CrCoBr4 (Cmmm)

The starting structure is that of CrBr2 (P4_2/mnm), with 1/2 of the Cr replaced by Co in one ordered arrangement.

How was it computed?
PBEsol: plane-wave DFT (Quantum ESPRESSO), gave the structure
SevenNet-l3i5: machine-learned potential, relaxed for itself
r2SCAN: meta-GGA DFT (VASP), at the PBEsol geometry

Computing times, on virtual CPUs of a shared server
Method | k-points | One run
PBEsol (Quantum ESPRESSO) | 6×6×9 | 5.3 min on 8 CPUs
r2SCAN (VASP) | 6×6×9 | not given
SevenNet-l3i5 | n/a | under 1 s on 1 CPU
One run is the wall time to compute the 6-atom cell from scratch, at fixed geometry with those k-points, plus any analysis of its bands, orbitals and charges, which differs between methods.

The density of states is a broadened average over interpolated bands, and can be 20% or more from the value at the Fermi level itself. PBEsol often misses the gap of magnetic compounds like this one. The formation energy's elemental references include the Br2 molecule. Bulk CrCoBr4 was computed with one antiparallel order, which can lower its symmetry. At its relaxed geometry under PBEsol, the parallel order ends about 35 meV per magnetic atom higher, and no other order was tried.

Where are the atoms?
The crystal is orthorhombic (Cmmm). Its primitive cell in fractional coordinates:
a, b, c = 5.973, 5.973, 3.785 Å; α, β, γ = 90°, 90°, 91.65°
Cr 0.5 0.5 0.5
Co 0 0 0
Br 0.6989 0.3011 0
Br 0.3011 0.6989 0
Br 0.1964 0.1964 0.5
Br 0.8036 0.8036 0.5

What does the calculation predict?
Method | Formation energy (eV/atom) | Spin moment per atom (μB) | Volume per atom (Å³) | Density of states at E_F (states/eV per atom)
PBEsol | −0.558 | 0.17 | 22.50 | 0.84
SevenNet-l3i5 | −0.560 | n/a | 25.06 | n/a
r2SCAN | n/a | 0.17 | n/a | 0.68

It has no band gap in PBEsol, and the states at the Fermi level are mainly Co d and Cr d. In VASP, PBEsol gives a density of states at E_F of 0.77 states/eV per atom. Local-orbital RPBE in the program PySCF disagrees on the spin moment per atom, giving 0.63 μB.

What is known of its stability?
At 0 K, SevenNet-l3i5 finds almost no stiffness against one strain.